TiCu2Ga5 (I4/mmm)

This crystal was derived from TiMn2Ga5 (I4/mmm) by replacing Mn by Cu.

Structure relaxed by r2SCAN in the program VASP. Relaxed separately: the machine-learned potential PET-OMat-S.

Computing times, on virtual CPUs of a shared Intel Xeon server
Method | k-points | One run
r2SCAN (VASP) | 10×10×10 | not given
r2SCAN (GPAW) | 10×10×10 | 13 min on 8 CPUs
TASK (VASP) | 10×10×10 | not given
PET-OMat-S | n/a | under 1 s on 1 CPU
PBEsol+DMFT (w2dynamics) | 10×10×10 | not given
One run is the wall time to compute the 8-atom cell from scratch, at fixed geometry with those k-points, plus any analysis of its bands, orbitals and charges, which differs between methods. DMFT's k-points and times are for primitive cells, which can have fewer atoms, and one run covers its bands and all the iterations of its loop.

The density of states is a broadened average over interpolated bands, and can be 20% or more from the value at the Fermi level itself.

The crystal is tetragonal (I4/mmm). Its primitive cell in fractional coordinates:
a, b, c = 3.834, 3.834, 8.265 Å; α, β, γ = 103.41°, 76.59°, 90°
Ti 0 0 0
Cu 0.2532 0.7468 0.4937
Cu 0.7468 0.2532 0.5063
Ga 0.5 0.5 0
Ga 0.6356 0.8644 0.7289
Ga 0.3644 0.1356 0.2711
Ga 0.1356 0.3644 0.7289
Ga 0.8644 0.6356 0.2711

At 0 K, PET-OMat-S finds no imaginary vibration in a supercell of 32 atoms.

Property | r2SCAN | PET-OMat-S
Formation energy (eV/atom) | −0.183 | −0.182
Volume per atom (Å³) | 14.35 | 14.85
Bulk modulus (GPa) | n/a | 94
Density of states at E_F (states/eV per atom) | 0.26 | n/a

It has no band gap in r2SCAN, and the states at the Fermi level are mainly Ti d and Ga p. Dynamical mean-field theory (PBEsol+DMFT in w2dynamics; U = 3.7 eV and J = 0.57 eV on Ti d) describes the paramagnet at 600 K. Such results depend on U and J. The paramagnet is a Fermi liquid. It has a mass enhancement of 1.1 and no large unscreened d moment.